Relaxed structures: Ge3Si6C

One point defect at a time was put into Ge3Si6C: Si vacancy (site 4 of 6); Ge vacancy (site 3 of 3). The perfect cell has 50 atoms. Its lattice was held, and the atoms relaxed.

A neutral Si vacancy (site 4 of 6) in Ge3Si6C (Imm2), 50-atom cell, relaxed in r2SCAN:
49
Lattice="-3.7317 7.4753 0 7.4634 3.7376 0 -1.8659 -5.6064 -13.2851" pbc="T T T"
Ge -0.008 -1.89 -12.023
Ge 3.74 -1.848 -12.023
Ge -3.755 1.876 -12.034
Ge 0 1.869 -11.97
Ge 3.755 1.862 -12.034
Si -1.86 -2.353 -10.613
Si 1.866 -1.869 -10.57
Si -1.907 1.728 -10.563
Si 1.907 2.01 -10.563
Si 1.86 6.091 -10.613
Si -1.821 -0.288 -9.258
Si 1.821 4.026 -9.258
Si 2.108 0.059 -9.2
Si -2.108 3.679 -9.2
Ge 0.117 -0.033 -7.814
Ge 4.162 0.004 -7.769
Ge -4.162 3.733 -7.769
Ge 3.732 3.738 -7.813
Ge -0.117 3.77 -7.814
Si -0.003 -1.884 -6.358
Si 0 1.869 -6.408
Si 3.739 1.864 -6.366
Si 0.003 5.622 -6.358
Si 3.725 5.611 -6.366
Si 1.856 1.829 -4.99
Si -1.856 1.909 -4.99
Si 5.596 1.965 -4.973
Si 1.867 5.511 -4.973
Si -1.866 5.606 -4.969
C 1.847 -0.002 -4.006
C -1.847 3.74 -4.006
C 1.867 3.69 -3.996
C 5.596 3.785 -3.996
C 1.866 7.475 -4.011
Si -0.002 0.016 -3.013
Si 0.002 3.721 -3.013
Si 3.732 3.738 -3.035
Si 0.04 7.476 -3.048
Si 3.692 7.474 -3.048
Ge 0 1.869 -1.559
Ge 3.779 1.868 -1.617
Ge 0.003 5.618 -1.602
Ge 3.685 5.607 -1.617
Ge 3.728 9.332 -1.602
Si 1.927 1.867 -0.201
Si -1.866 5.606 -0.186
Si 5.536 5.609 -0.201
Si 1.845 5.615 -0.148
Si 1.887 9.335 -0.148

A neutral Si vacancy (site 4 of 6) in Ge3Si6C (Imm2), 50-atom cell, relaxed in PBEsol:
49
Lattice="-3.7265 7.4566 0 7.4529 3.7283 0 -1.8632 -5.5924 -13.2487" pbc="T T T"
Ge -0.028 -1.885 -11.974
Ge 3.754 -1.843 -11.974
Ge -3.77 1.868 -11.981
Ge 3.77 1.86 -11.981
Ge 0 1.864 -11.933
Si -1.856 -2.388 -10.524
Si 1.863 -1.864 -10.539
Si -1.907 1.71 -10.524
Si 1.907 2.018 -10.524
Si 1.856 6.116 -10.524
Si -1.817 -0.304 -9.225
Si 2.108 0.063 -9.172
Si -2.108 3.665 -9.172
Si 1.817 4.032 -9.225
Ge 0.121 -0.037 -7.784
Ge 4.186 0.004 -7.794
Ge -4.186 3.724 -7.794
Ge 3.726 3.728 -7.779
Ge -0.121 3.765 -7.784
Si 3.73 1.84 -6.351
Si 0 1.864 -6.38
Si 3.723 5.616 -6.351
Si -0.001 -1.9 -6.341
Si 0.001 5.628 -6.341
Si 1.853 1.824 -4.963
Si -1.853 1.905 -4.963
Si 5.587 1.941 -4.952
Si 1.865 5.515 -4.952
Si -1.863 5.592 -4.942
C 1.838 -0.004 -3.999
C -1.838 3.732 -3.999
C 1.868 3.682 -3.994
C 5.585 3.775 -3.994
C 1.863 7.457 -4.019
Si 3.726 3.728 -3.056
Si 0.032 7.458 -3.069
Si 3.694 7.455 -3.069
Si -0.008 0.017 -3.029
Si 0.008 3.711 -3.029
Ge 0 1.864 -1.561
Ge 3.772 1.865 -1.623
Ge 0.002 5.608 -1.61
Ge 3.681 5.591 -1.623
Ge 3.724 9.305 -1.61
Si 1.923 1.859 -0.197
Si -1.863 5.592 -0.186
Si 1.84 5.6 -0.151
Si 5.53 5.597 -0.197
Si 1.886 9.313 -0.151

A neutral Ge vacancy (site 3 of 3) in Ge3Si6C (Imm2), 50-atom cell, relaxed in r2SCAN:
49
Lattice="-3.7317 7.4753 0 7.4634 3.7376 0 -1.8659 -5.6064 -13.2851" pbc="T T T"
Ge 0.034 -1.884 -12.055
Ge -0.034 1.884 -12.055
Ge 3.732 1.869 -12.075
Ge 3.706 -1.896 -12.042
Ge -3.706 1.896 -12.042
Si -1.863 -1.897 -10.626
Si 1.864 -1.813 -10.567
Si -1.864 1.813 -10.567
Si 1.863 1.897 -10.626
Si 1.866 5.606 -10.615
Si -1.859 -0.049 -9.206
Si 1.859 0.049 -9.206
Si 5.581 -0.008 -9.225
Si -1.866 3.738 -9.25
Si 1.882 3.746 -9.225
Ge 0 0 -7.769
Ge 3.727 0.011 -7.766
Ge -3.723 3.728 -7.798
Ge -0.008 3.747 -7.798
Ge 3.736 3.726 -7.766
Si 0.032 -1.88 -6.367
Si -0.031 1.88 -6.367
Si 3.732 1.869 -6.328
Si -0.002 5.602 -6.349
Si 3.733 5.611 -6.349
Si 1.826 1.875 -4.986
Si 5.637 1.862 -4.986
Si 1.866 5.606 -4.964
Si -1.876 1.87 -4.943
Si -1.856 5.605 -4.943
C 1.831 0.031 -3.986
C 1.84 3.722 -3.994
C 5.633 3.706 -3.986
C 1.892 7.491 -3.994
C -1.866 3.738 -3.937
Si 3.748 3.421 -3.08
Si -0.016 7.792 -3.08
Si 0 0 -3.019
Si 0.031 3.804 -3.006
Si 3.701 7.409 -3.006
Ge 0.263 1.902 -1.564
Ge 3.788 5.401 -1.625
Ge -0.056 5.812 -1.625
Ge 3.469 9.311 -1.564
Si 2.388 1.87 -0.191
Si -1.993 5.636 -0.194
Si 1.866 5.606 -0.202
Si 5.725 5.577 -0.194
Si 1.344 9.343 -0.191

A neutral Ge vacancy (site 3 of 3) in Ge3Si6C (Imm2), 50-atom cell, relaxed in PBEsol:
49
Lattice="-3.7265 7.4566 0 7.4529 3.7283 0 -1.8632 -5.5924 -13.2487" pbc="T T T"
Ge 0.034 -1.899 -12.05
Ge -0.034 1.899 -12.05
Ge 3.701 -1.916 -12.032
Ge -3.701 1.916 -12.032
Ge 3.726 1.864 -12.047
Si -1.855 -1.899 -10.602
Si 1.86 -1.812 -10.55
Si -1.86 1.812 -10.55
Si 1.855 1.899 -10.602
Si 1.863 5.592 -10.593
Si -1.855 -0.051 -9.184
Si 5.57 -0.011 -9.193
Si 1.855 0.051 -9.184
Si -1.863 3.728 -9.227
Si 1.883 3.739 -9.193
Ge -3.715 3.716 -7.765
Ge -0.011 3.741 -7.765
Ge 0 0 -7.738
Ge 3.718 0.012 -7.73
Ge 3.735 3.716 -7.73
Si 0.038 -1.876 -6.33
Si -0.038 1.876 -6.33
Si 3.726 1.864 -6.284
Si 0 5.588 -6.306
Si 3.727 5.597 -6.306
Si -1.877 1.857 -4.895
Si 1.818 1.874 -4.944
Si 5.635 1.854 -4.944
Si -1.85 5.6 -4.895
Si 1.863 5.592 -4.913
C 1.828 0.039 -3.962
C 1.835 3.71 -3.968
C 5.625 3.69 -3.962
C 1.892 7.475 -3.968
C -1.863 3.728 -3.914
Si 3.741 3.374 -3.063
Si -0.015 7.811 -3.063
Si 0 0 -3.027
Si 0.022 3.8 -3.013
Si 3.704 7.385 -3.013
Ge 0.264 1.901 -1.57
Ge 3.787 5.37 -1.638
Ge -0.061 5.815 -1.638
Ge 3.462 9.284 -1.57
Si 2.417 1.865 -0.263
Si 1.309 9.32 -0.263
Si -1.993 5.627 -0.203
Si 1.863 5.592 -0.217
Si 5.72 5.558 -0.203
